Crystal record: Ir2NiRuAl4 (Cmmm)

This crystal was derived from Ir2NiCuAl4 (Cmmm; itself made from NiAl by substitution) by replacing Cu by Ru.

PBEsol: plane-wave DFT (VASP), gave the structure
SevenNet-0: machine-learned potential, relaxed for itself

Computing times, on virtual CPUs of a shared server
Method | k-points | One run
PBEsol (VASP) | 7×7×12 | 2.4 min on 4 CPUs
SevenNet-0 | n/a | under 1 s on 1 CPU
One run is the wall time to compute the 8-atom cell from scratch, at fixed geometry with those k-points, plus any analysis of its bands, orbitals and charges, which differs between methods.

The density of states is a broadened average over interpolated bands, and can be 20% or more from the value at the Fermi level itself. The properties listed below are for a state with no moment on Ni.

The crystal is orthorhombic (Cmmm). Its primitive cell in extended XYZ format, in Å:
8
Lattice="-5.899 0 2.9448 5.899 0 2.9448 0 2.977 0" pbc="T T T"
Al 1.427 1.489 4.416
Al -1.427 1.489 1.474
Al 1.427 1.489 1.474
Al -1.427 1.489 4.416
Ni 0 0 2.945
Ru 0 0 0
Ir -2.911 0 2.945
Ir 2.911 0 2.945

Property | Method and value
Formation energy (eV/atom) | PBEsol gives −0.837, SevenNet-0 gives −0.856
Volume per atom (Å³) | PBEsol gives 12.93, SevenNet-0 gives 13.31
Bulk modulus (GPa) | SevenNet-0 gives 201
Density of states at E_F (states/eV per atom) | PBEsol gives 0.30

It has no band gap in PBEsol, and the states at the Fermi level are mainly Ni d, Ir d and Ru d.

At 0 K, SevenNet-0 finds it unstable, with imaginary vibration in a supercell of 16 atoms (down to 39i cm⁻¹).